Relaxed structures: Hf2Ti3N5

Biaxial strain was applied to Hf2Ti3N5 in the (001) plane. Positive strain is tensile. Indices refer to the conventional cell of the ordered crystal (Immm). On the cubic axes of the simpler crystal in which Ti and Hf aren't told apart, (001) is of the type {110}. The atoms and the rest of the lattice relaxed, so that the only stress is the imposed one.

Hf2Ti3N5 (Immm), -1.6% biaxial strain in the (001) plane, relaxed in r2SCAN (VASP):
{"group": "Immm", "cell": {"a": 3.04, "b": 4.302, "c": 15.576}, "sites": [["Hf", "4i", 0, 0, 0.1959], ["N", "2d", 0, 0.5, 0], ["N", "4j", 0, 0.5, 0.1976], ["N", "4j", 0, 0.5, 0.4041], ["Ti", "2a", 0, 0, 0], ["Ti", "4i", 0, 0, 0.4057]]}

Hf2Ti3N5 (Immm), -1.6% biaxial strain in the (001) plane, relaxed in PBEsol (VASP):
{"group": "Immm", "cell": {"a": 3.016, "b": 4.275, "c": 15.476}, "sites": [["Hf", "4i", 0, 0, 0.1962], ["N", "2d", 0, 0.5, 0], ["N", "4j", 0, 0.5, 0.1967], ["N", "4j", 0, 0.5, 0.4048], ["Ti", "2a", 0, 0, 0], ["Ti", "4i", 0, 0, 0.4055]]}

Hf2Ti3N5 (Immm), -0.8% biaxial strain in the (001) plane, relaxed in r2SCAN (VASP):
{"group": "Immm", "cell": {"a": 3.065, "b": 4.337, "c": 15.493}, "sites": [["Hf", "4i", 0, 0, 0.196], ["N", "2d", 0, 0.5, 0], ["N", "4j", 0, 0.5, 0.1978], ["N", "4j", 0, 0.5, 0.4038], ["Ti", "2a", 0, 0, 0], ["Ti", "4i", 0, 0, 0.4058]]}

Hf2Ti3N5 (Immm), -0.8% biaxial strain in the (001) plane, relaxed in PBEsol (VASP):
{"group": "Immm", "cell": {"a": 3.04, "b": 4.31, "c": 15.395}, "sites": [["Hf", "4i", 0, 0, 0.1963], ["N", "2d", 0, 0.5, 0], ["N", "4j", 0, 0.5, 0.1968], ["N", "4j", 0, 0.5, 0.4046], ["Ti", "2a", 0, 0, 0], ["Ti", "4i", 0, 0, 0.4055]]}

Hf2Ti3N5 (Immm), +0.8% biaxial strain in the (001) plane, relaxed in r2SCAN (VASP):
{"group": "Immm", "cell": {"a": 3.114, "b": 4.407, "c": 15.332}, "sites": [["Hf", "4i", 0, 0, 0.196], ["N", "2d", 0, 0.5, 0], ["N", "4j", 0, 0.5, 0.198], ["N", "4j", 0, 0.5, 0.4033], ["Ti", "2a", 0, 0, 0], ["Ti", "4i", 0, 0, 0.4061]]}

Hf2Ti3N5 (Immm), +0.8% biaxial strain in the (001) plane, relaxed in PBEsol (VASP):
{"group": "Immm", "cell": {"a": 3.089, "b": 4.379, "c": 15.234}, "sites": [["Hf", "4i", 0, 0, 0.1964], ["N", "2d", 0, 0.5, 0], ["N", "4j", 0, 0.5, 0.1971], ["N", "4j", 0, 0.5, 0.4042], ["Ti", "2a", 0, 0, 0], ["Ti", "4i", 0, 0, 0.4057]]}

Hf2Ti3N5 (Immm), +1.6% biaxial strain in the (001) plane, relaxed in r2SCAN (VASP):
{"group": "Immm", "cell": {"a": 3.139, "b": 4.442, "c": 15.255}, "sites": [["Hf", "4i", 0, 0, 0.196], ["N", "2d", 0, 0.5, 0], ["N", "4j", 0, 0.5, 0.1982], ["N", "4j", 0, 0.5, 0.4031], ["Ti", "2a", 0, 0, 0], ["Ti", "4i", 0, 0, 0.4064]]}

Hf2Ti3N5 (Immm), +1.6% biaxial strain in the (001) plane, relaxed in PBEsol (VASP):
{"group": "Immm", "cell": {"a": 3.114, "b": 4.414, "c": 15.155}, "sites": [["Hf", "4i", 0, 0, 0.1964], ["N", "2d", 0, 0.5, 0], ["N", "4j", 0, 0.5, 0.1972], ["N", "4j", 0, 0.5, 0.404], ["Ti", "2a", 0, 0, 0], ["Ti", "4i", 0, 0, 0.4058]]}

Hf2Ti3N5 (Immm), +1.6% biaxial strain in the (001) plane, other dimensions held, relaxed in r2SCAN (VASP):
{"group": "Immm", "cell": {"a": 3.139, "b": 4.442, "c": 15.412}, "sites": [["Hf", "4i", 0, 0, 0.1959], ["N", "2d", 0, 0.5, 0], ["N", "4j", 0, 0.5, 0.1984], ["N", "4j", 0, 0.5, 0.403], ["Ti", "2a", 0, 0, 0], ["Ti", "4i", 0, 0, 0.4065]]}

Hf2Ti3N5 (Immm), +1.6% biaxial strain in the (001) plane, other dimensions held, relaxed in PBEsol (VASP):
{"group": "Immm", "cell": {"a": 3.114, "b": 4.414, "c": 15.314}, "sites": [["Hf", "4i", 0, 0, 0.1963], ["N", "2d", 0, 0.5, 0], ["N", "4j", 0, 0.5, 0.1974], ["N", "4j", 0, 0.5, 0.4039], ["Ti", "2a", 0, 0, 0], ["Ti", "4i", 0, 0, 0.4059]]}
